Relaxed structures: YPtP

Films of YPtP with (11-20) faces were cut to different thicknesses. Each has the bulk's composition, and bare surfaces. The in-plane lattice was held at the bulk's, and all atoms relaxed.

The (11-20) surface of YPtP (P-6m2), 6.1 Å film, relaxed in r2SCAN (VASP):
9
Lattice="7.096 0 0 0 3.9291 0 0 0 17.0796" pbc="T T F"
P 5.771 1.965 6.318
Y 3.647 0 6.636
Pt 1.053 1.965 6.721
Y 0.005 0 8.54
P 2.535 1.965 8.54
Pt 4.902 1.965 8.54
Y 3.647 0 10.443
Pt 1.053 1.965 10.358
P 5.771 1.965 10.762

The (11-20) surface of YPtP (P-6m2), 6.1 Å film, relaxed in PBEsol (VASP):
9
Lattice="7.0647 0 0 0 3.8625 0 0 0 17.0796" pbc="T T F"
P 5.752 1.931 6.327
Y 3.602 0 6.665
Pt 1.053 1.931 6.709
Y 0.021 0 8.54
P 2.523 1.931 8.54
Pt 4.9 1.931 8.54
Y 3.602 0 10.415
Pt 1.053 1.931 10.371
P 5.752 1.931 10.753

The (11-20) surface of YPtP (P-6m2), 8.2 Å film, relaxed in r2SCAN (VASP):
12
Lattice="7.096 0 0 0 3.9291 0 0 0 19.1194" pbc="T T F"
P 5.755 1.965 6.449
Y 3.664 0 6.647
Pt 1.073 1.965 6.606
Y 7.079 0 8.441
P 2.461 1.965 8.462
Pt 4.804 1.965 8.689
Pt 1.255 1.965 10.43
Y 3.531 0 10.678
P 6.009 1.965 10.657
Y 0.116 0 12.472
Pt 4.621 1.965 12.513
P 2.207 1.965 12.67

The (11-20) surface of YPtP (P-6m2), 8.2 Å film, relaxed in PBEsol (VASP):
12
Lattice="7.0647 0 0 0 3.8625 0 0 0 19.1194" pbc="T T F"
P 5.744 1.931 6.458
Pt 1.073 1.931 6.61
Y 3.623 0 6.661
Y 7.058 0 8.457
P 2.445 1.931 8.477
Pt 4.783 1.931 8.674
Pt 1.25 1.931 10.445
P 5.978 1.931 10.643
Y 3.526 0 10.662
Y 0.09 0 12.458
Pt 4.605 1.931 12.51
P 2.212 1.931 12.661

The (11-20) surface of YPtP (P-6m2), 10.2 Å film, relaxed in r2SCAN (VASP):
15
Lattice="7.096 0 0 0 3.9291 0 0 0 21.1592" pbc="T T F"
P 5.745 1.965 6.347
Y 3.629 0 6.637
Pt 1.031 1.965 6.642
Y 0.012 0 8.471
P 2.435 1.965 8.521
Pt 4.812 1.965 8.571
Y 3.593 0 10.58
Pt 1.238 1.965 10.58
P 5.966 1.965 10.58
P 2.435 1.965 12.638
Pt 4.812 1.965 12.588
Y 0.012 0 12.688
Y 3.629 0 14.523
Pt 1.031 1.965 14.517
P 5.745 1.965 14.812

The (11-20) surface of YPtP (P-6m2), 10.2 Å film, relaxed in PBEsol (VASP):
15
Lattice="7.0647 0 0 0 3.8625 0 0 0 21.1592" pbc="T T F"
P 5.73 1.931 6.355
Y 3.569 0 6.667
Pt 1.024 1.931 6.656
Y 0.026 0 8.506
P 2.431 1.931 8.536
Pt 4.804 1.931 8.561
Y 3.586 0 10.58
Pt 1.235 1.931 10.58
P 5.934 1.931 10.58
P 2.431 1.931 12.623
Pt 4.804 1.931 12.599
Y 0.026 0 12.653
Y 3.569 0 14.492
Pt 1.024 1.931 14.503
P 5.73 1.931 14.804

The (11-20) surface of YPtP (P-6m2), 12.2 Å film, relaxed in r2SCAN (VASP):
18
Lattice="7.096 0 0 0 3.9291 0 0 0 23.199" pbc="T T F"
P 5.736 1.965 6.379
Y 3.62 0 6.622
Pt 1.032 1.965 6.617
Y 7.08 0 8.454
P 2.431 1.965 8.481
Pt 4.792 1.965 8.608
Pt 1.236 1.965 10.501
Y 3.603 0 10.593
P 5.951 1.965 10.629
Y 0.055 0 12.606
P 2.403 1.965 12.57
Pt 4.784 1.965 12.698
Pt 1.244 1.965 14.591
Y 3.532 0 14.745
P 5.979 1.965 14.718
Y 0.072 0 16.577
Pt 4.58 1.965 16.583
P 2.188 1.965 16.82

The (11-20) surface of YPtP (P-6m2), 12.2 Å film, relaxed in PBEsol (VASP):
18
Lattice="7.0647 0 0 0 3.8625 0 0 0 23.199" pbc="T T F"
P 5.725 1.931 6.394
Pt 1.03 1.931 6.631
Y 3.568 0 6.652
Y 7.063 0 8.489
P 2.421 1.931 8.505
Pt 4.783 1.931 8.601
Pt 1.225 1.931 10.519
Y 3.585 0 10.585
P 5.923 1.931 10.628
Y 0.053 0 12.614
P 2.391 1.931 12.571
Pt 4.757 1.931 12.68
Pt 1.25 1.931 14.598
Y 3.531 0 14.71
P 5.954 1.931 14.694
Y 0.036 0 16.547
Pt 4.562 1.931 16.568
P 2.192 1.931 16.805
